Computed properties of KGaSi (P-6m2)

The starting structure is a calculated one from the Alexandria database (agm001261229).

How was it computed?
VASP relaxed the cell in r2SCAN, with PBE PAW potentials (Si, K_sv, Ga_d), a 450 eV cutoff, Gaussian smearing of 0.1 eV. That geometry also served for the hybrid HSE06 (VASP).

Computing times, on virtual CPUs of a shared Intel Xeon server
Method | k-points | One run
r2SCAN (VASP) | 11×11×7 | 68 s on 1 CPU
r2SCAN+D4 (VASP) | 11×11×7 | 1.9 min on 1 CPU
HSE06 (VASP) | 10×10×6 | 4.6 min on 8 CPUs
r2SCAN0 (VASP) | 6×6×4 | 2.6 min on 4 CPUs
RPA@r2SCAN (VASP) | n/a | 84 min on 8 CPUs
One run is the wall time to compute the 3-atom cell from scratch, at fixed geometry with those k-points, plus any analysis of its bands, orbitals and charges, which differs between methods. HSE06 (VASP) takes its exact exchange from every second k-point along each axis. The RPA's time for a cell covers about twenty starts of its program, on the primitive cell and several k-meshes, which count as one run.

The HSE06 k-mesh misses a band edge, which was reached by a step of 0.15 eV along the r2SCAN bands. A mobility here is the drift mobility that phonons alone allow, with no impurities, defects or alloy disorder; a Hall mobility can be 0.6 to 2 times that. It is from the Boltzmann equation at the r2SCAN geometry, with bands fitted to a separate HSE06 run and spin–orbit coupling added. The phonons and couplings are PBEsol's, as the program for them takes no meta-GGA. The phonons are adjusted to match the speeds of sound and zone-centre vibrations of r2SCAN (VASP), and PBEsol's permittivity is lowered by a rule tuned to measured ones. In tests with r2SCAN the mobility was 0.7 to 1.2 times the highest measured one for the purest crystals (Si, Ge, GaAs and InP). Across 33 crystals this ratio was typically 1.3, as it was with PBEsol, and between 0.8 and 5 in four cases out of five. A change of under about 10% can be numerical. For electrons and holes, two kinds of valley lie so close in energy that HSE06's usual error could change the mobility greatly.

Where are the atoms?
The crystal is hexagonal (P-6m2). Its primitive cell in POSCAR format:
KGaSi
1.0
4.1473 0 0
-2.0737 3.5917 0
0 0 5.4437
Si K Ga
1 1 1
Direct
0.6667 0.3333 0.5
0 0 0
0.3333 0.6667 0.5

What does the calculation predict?
Property | r2SCAN | HSE06
Band gap (eV) | 0.33 | 0.54
Formation energy (eV/atom) | −0.191 | n/a
Volume per atom (Å³) | 27.03 | n/a
Electron mobility at 300 K (mean over directions), in cm²/(V s) | 180 | n/a

In r2SCAN the gap is indirect; the valence edge is mainly Si p and Ga p. r2SCAN0 typically makes a semiconductor's gap 0.7 eV too wide. The hybrid r2SCAN0 in the program VASP disagrees on the band gap, giving 1.13 eV. GAM in the program VASP disagrees on the formation energy, giving 0.002 eV/atom.

What is known of its stability?
At 0 K, r2SCAN finds no imaginary vibration at the zone centre. The RPA's numerical error is about 5 meV per atom in a crystal with a clear gap and 15 in one without, or at times three times that, so it doesn't resolve smaller differences. In RPA@r2SCAN (VASP), at the r2SCAN geometry, this crystal's formation energy from the elements is −0.144 eV/atom.